Relaxed structures: CaPbZr2O6

In CaPbZr2O6, every Ca atom was replaced by Mg, Sr or Ba. Each began in the structure of CaPbZr2O6, and the atoms and the lattice relaxed within its symmetry.

CaPbZr2O6 (Pmm2), unstable to distortion according to a learned potential, relaxed in PBEsol (VASP):
{"group": "Pmm2", "cell": {"a": 4.089, "b": 5.806, "c": 6.003}, "sites": [["Ca", "1b", 0, 0.5, 0.4351], ["O", "1a", 0, 0, 0.5579], ["O", "1b", 0, 0.5, 0.0563], ["O", "2h", 0.5, 0.2361, 0.7937], ["O", "2h", 0.5, 0.2736, 0.304], ["Pb", "1a", 0, 0, 0.9496], ["Zr", "1c", 0.5, 0, 0.5065], ["Zr", "1d", 0.5, 0.5, 0.013]]}

SrPbZr2O6 (Pmm2), unstable to distortion according to a learned potential, relaxed in PBEsol (VASP):
{"group": "Pmm2", "cell": {"a": 4.124, "b": 5.845, "c": 5.942}, "sites": [["O", "1a", 0, 0, 0.555], ["O", "1b", 0, 0.5, 0.0399], ["O", "2h", 0.5, 0.2402, 0.7857], ["O", "2h", 0.5, 0.269, 0.2971], ["Pb", "1a", 0, 0, 0.952], ["Sr", "1b", 0, 0.5, 0.4797], ["Zr", "1c", 0.5, 0, 0.5048], ["Zr", "1d", 0.5, 0.5, 0.017]]}

BaPbZr2O6 (Pmm2), unstable to distortion according to a learned potential, relaxed in PBEsol (VASP):
{"group": "Pmm2", "cell": {"a": 4.16, "b": 5.896, "c": 5.946}, "sites": [["Ba", "1b", 0, 0.5, 0.5168], ["O", "1a", 0, 0, 0.555], ["O", "1b", 0, 0.5, 0.0155], ["O", "2h", 0.5, 0.2413, 0.7829], ["O", "2h", 0.5, 0.2626, 0.2894], ["Pb", "1a", 0, 0, 0.9543], ["Zr", "1c", 0.5, 0, 0.5056], ["Zr", "1d", 0.5, 0.5, 0.0221]]}

SrPbZr2O6 (Pmm2), held on the lattice of CaPbZr2O6, relaxed in PBEsol (VASP):
{"group": "Pmm2", "cell": {"a": 4.089, "b": 5.806, "c": 6.003}, "sites": [["O", "1a", 0, 0, 0.5575], ["O", "1b", 0, 0.5, 0.0452], ["O", "2h", 0.5, 0.2412, 0.785], ["O", "2h", 0.5, 0.2684, 0.2965], ["Pb", "1a", 0, 0, 0.9505], ["Sr", "1b", 0, 0.5, 0.4772], ["Zr", "1c", 0.5, 0, 0.504], ["Zr", "1d", 0.5, 0.5, 0.0165]]}
